Relaxed structures: In4N2PAs

One point defect at a time was put into In4N2PAs: P vacancy; As vacancy; In vacancy. The perfect cell has 32 atoms. Its lattice was held, and the atoms relaxed.

A neutral P vacancy in In4N2PAs (P-42m), 32-atom cell, relaxed in r2SCAN (VASP):
{"group": "I-42m", "cell": {"a": 11.02, "c": 10.959}, "sites": [["As", "8i", 0.2266, 0.2266, 0.495], ["In", "8i", 0.0954, 0.0954, 0.3393], ["In", "8i", 0.1334, 0.1334, 0.8638], ["In", "16j", 0.1233, 0.374, 0.6494], ["N", "16j", 0.0033, 0.2514, 0.7583], ["P", "2a", 0, 0, 0], ["P", "4c", 0, 0.5, 0]]}

A neutral P vacancy in In4N2PAs (P-42m), 32-atom cell, relaxed in PBEsol (VASP):
{"group": "I-42m", "cell": {"a": 10.972, "c": 10.938}, "sites": [["As", "8i", 0.2264, 0.2264, 0.4949], ["In", "8i", 0.095, 0.095, 0.3398], ["In", "8i", 0.1333, 0.1333, 0.8635], ["In", "16j", 0.1235, 0.3742, 0.6498], ["N", "16j", 0.0033, 0.2512, 0.7578], ["P", "2a", 0, 0, 0], ["P", "4c", 0, 0.5, 0]]}

A neutral As vacancy in In4N2PAs (P-42m), 32-atom cell, relaxed in r2SCAN (VASP):
{"group": "I-42m", "cell": {"a": 11.02, "c": 10.959}, "sites": [["As", "2a", 0, 0, 0], ["As", "4c", 0, 0.5, 0], ["In", "8i", 0.0966, 0.0966, 0.3466], ["In", "8i", 0.136, 0.136, 0.8624], ["In", "16j", 0.1279, 0.3712, 0.6503], ["N", "16j", 0.0036, 0.2497, 0.7556], ["P", "8i", 0.229, 0.229, 0.496]]}

A neutral As vacancy in In4N2PAs (P-42m), 32-atom cell, relaxed in PBEsol (VASP):
{"group": "I-42m", "cell": {"a": 10.972, "c": 10.938}, "sites": [["As", "2a", 0, 0, 0], ["As", "4c", 0, 0.5, 0], ["In", "8i", 0.0961, 0.0961, 0.3476], ["In", "8i", 0.136, 0.136, 0.8619], ["In", "16j", 0.1284, 0.3712, 0.6508], ["N", "16j", 0.0036, 0.2494, 0.755], ["P", "8i", 0.229, 0.229, 0.4957]]}

A neutral In vacancy in In4N2PAs (P-42m), 32-atom cell, relaxed in r2SCAN (VASP):
31
Lattice="-5.5098 -5.5098 -5.4795 5.5098 5.5098 -5.4795 5.5098 -5.5098 5.4795" pbc="T T T"
In -1.366 -4.143 -6.731
In 1.306 -1.388 -6.645
In 4.171 -4.141 -6.543
N -0.051 -2.791 -5.585
N 2.529 -0.209 -5.383
In 1.263 -4.149 -4.402
In 4.066 -1.328 -4.407
In 1.373 1.282 -4.392
In 4.228 4.137 -4.392
In -4.002 -4.099 -4.347
In -1.411 -1.508 -4.347
As 2.632 -8.142 -2.781
P 5.524 -5.424 -2.756
P 5.614 -0.105 -2.787
As -2.688 -8.256 -2.746
P -0.448 -5.061 -2.666
As 2.746 -2.822 -2.746
As -2.167 -3.343 -2.505
In 1.388 -1.306 -1.165
In 1.21 -6.72 -1.093
In 4.141 -4.171 -1.063
In 6.98 -1.47 -1.069
N 2.791 0.051 -0.105
N 0.036 -8.234 0.036
N 2.725 -5.546 0.036
N 5.53 -2.736 0.01
N 8.246 -0.02 0.01
N 0.209 -2.529 0.097
In 1.328 -4.066 1.073
In 4.149 -1.263 1.077
P 5.424 -5.524 2.723

A neutral In vacancy in In4N2PAs (P-42m), 32-atom cell, relaxed in PBEsol (VASP):
31
Lattice="-5.4858 -5.4858 -5.4692 5.4858 5.4858 -5.4692 5.4858 -5.4858 5.4692" pbc="T T T"
In -1.362 -4.124 -6.711
In 1.291 -1.385 -6.629
In 4.159 -4.121 -6.523
N -0.054 -2.779 -5.563
N 5.525 -2.711 -5.428
N 2.538 -0.185 -5.41
In 1.255 -4.141 -4.392
In 4.048 -1.319 -4.41
In 1.366 1.277 -4.396
In 4.209 4.12 -4.396
In -3.972 -4.063 -4.324
In -1.423 -1.514 -4.324
As 2.62 -8.106 -2.78
P 5.497 -5.401 -2.756
P 5.585 -0.099 -2.785
As 2.737 -2.807 -2.742
P -0.434 -5.051 -2.643
As -2.149 -3.337 -2.453
In 1.385 -1.291 -1.16
In 1.202 -6.688 -1.093
In 4.121 -4.159 -1.053
In 6.948 -1.462 -1.076
N 2.779 0.054 -0.094
N 2.711 -5.525 0.041
N 5.505 -2.725 0.007
N 8.211 -0.019 0.007
N 0.185 -2.538 0.059
In 1.319 -4.048 1.06
In 4.141 -1.255 1.077
P 5.401 -5.497 2.713
As 2.807 -2.737 2.727
